Crystal record: Rh3Co2Al5 (P2/m)

Rh3Co2Al5 was modelled from Ru3Ni2Al5 (P2/m; itself made from RuAl by substitution) by replacing Ni by Co, then replacing Ru by Rh.

How was it computed?
Structure relaxed by r2SCAN in the program VASP. Also run on that structure: all-electron LDA (FLEUR). Relaxed separately: the machine-learned potential PET-OMat-S.

Computing times, on virtual CPUs of a shared Intel Xeon server
Method | k-points | One run
r2SCAN (VASP) | 5×11×5 | not given
r2SCAN (GPAW) | 5×11×5 | 4.3 min on 8 CPUs
LDA (FLEUR) | 5×11×5 | not given
v2-sregTM (VASP) | 5×11×5 | not given
PET-OMat-S | n/a | under 1 s on 1 CPU
One run is the wall time to compute the 10-atom cell from scratch, at fixed geometry with those k-points, plus any analysis of its bands, orbitals and charges, which differs between methods.

The properties listed below are for a state with no moment on Co. The density of states is a broadened average over interpolated bands, and can be 20% or more from the value at the Fermi level itself.

Where are the atoms?
data_Rh3Co2Al5
_symmetry_space_group_name_H-M 'P2/m'
_symmetry_Int_Tables_number 10
_cell_length_a 6.521
_cell_length_b 2.929
_cell_length_c 6.525
_cell_angle_alpha 90
_cell_angle_beta 90.01
_cell_angle_gamma 90
loop_
_atom_site_label
_atom_site_fract_x
_atom_site_fract_y
_atom_site_fract_z
Al1 0 0 0
Al2 0.3893 0 0.2024
Al3 0.1882 0 0.5931
Co1 0.098 0.5 0.3003
Rh1 0.7021 0.5 0.1019
Rh2 0.5 0.5 0.5

What does the calculation predict?
Property | Method and value
Formation energy (eV/atom) | r2SCAN gives −0.914, PET-OMat-S gives −0.877
Volume per atom (Å³) | r2SCAN gives 12.46, PET-OMat-S gives 12.79
Bulk modulus (GPa) | PET-OMat-S gives 182
Density of states within 0.4 eV of E_F (states/eV per atom) | r2SCAN gives 0.36, LDA gives 0.40

It has no band gap in r2SCAN, and the states at the Fermi level are mainly Co d and Rh d.

What is known of its stability?
At 0 K, PET-OMat-S finds no imaginary vibration in a supercell of 20 atoms.